Relaxed structures: In3GaSe4

Biaxial strain was applied to In3GaSe4 in the (0001) plane. Positive strain is tensile. The atoms and the rest of the lattice relaxed, so that the only stress is the imposed one.

In3GaSe4 (P3m1), -0.5% biaxial strain in the (0001) plane, relaxed in rev-vdW-DF2 (VASP):
{"group": "P3m1", "cell": {"a": 3.964, "c": 16.791}, "sites": [["Ga", "1a", 0, 0, 0.167], ["In", "1a", 0, 0, 0.324], ["In", "1c", "2/3", "1/3", 0.6678], ["In", "1c", "2/3", "1/3", 0.8345], ["Se", "1a", 0, 0, 0.588], ["Se", "1a", 0, 0, 0.9143], ["Se", "1c", "2/3", "1/3", 0.1007], ["Se", "1c", "2/3", "1/3", 0.4037]]}

In3GaSe4 (P3m1), +0.5% biaxial strain in the (0001) plane, relaxed in rev-vdW-DF2 (VASP):
{"group": "P3m1", "cell": {"a": 4.003, "c": 16.685}, "sites": [["Ga", "1a", 0, 0, 0.1665], ["In", "1a", 0, 0, 0.3246], ["In", "1c", "2/3", "1/3", 0.6671], ["In", "1c", "2/3", "1/3", 0.8351], ["Se", "1a", 0, 0, 0.5882], ["Se", "1a", 0, 0, 0.9141], ["Se", "1c", "2/3", "1/3", 0.1009], ["Se", "1c", "2/3", "1/3", 0.4034]]}

In3GaSe4 (P3m1), +1% biaxial strain in the (0001) plane, relaxed in rev-vdW-DF2 (VASP):
{"group": "P3m1", "cell": {"a": 4.023, "c": 16.622}, "sites": [["Ga", "1a", 0, 0, 0.1662], ["In", "1a", 0, 0, 0.325], ["In", "1c", "2/3", "1/3", 0.6667], ["In", "1c", "2/3", "1/3", 0.8354], ["Se", "1a", 0, 0, 0.5882], ["Se", "1a", 0, 0, 0.9141], ["Se", "1c", "2/3", "1/3", 0.1011], ["Se", "1c", "2/3", "1/3", 0.4034]]}

In3GaSe4 (P3m1), +1% biaxial strain in the (0001) plane, other dimensions held, relaxed in rev-vdW-DF2 (VASP):
{"group": "P3m1", "cell": {"a": 4.023, "c": 16.728}, "sites": [["Ga", "1a", 0, 0, 0.1666], ["In", "1a", 0, 0, 0.3246], ["In", "1c", "2/3", "1/3", 0.6672], ["In", "1c", "2/3", "1/3", 0.835], ["Se", "1a", 0, 0, 0.589], ["Se", "1a", 0, 0, 0.9133], ["Se", "1c", "2/3", "1/3", 0.1017], ["Se", "1c", "2/3", "1/3", 0.4026]]}
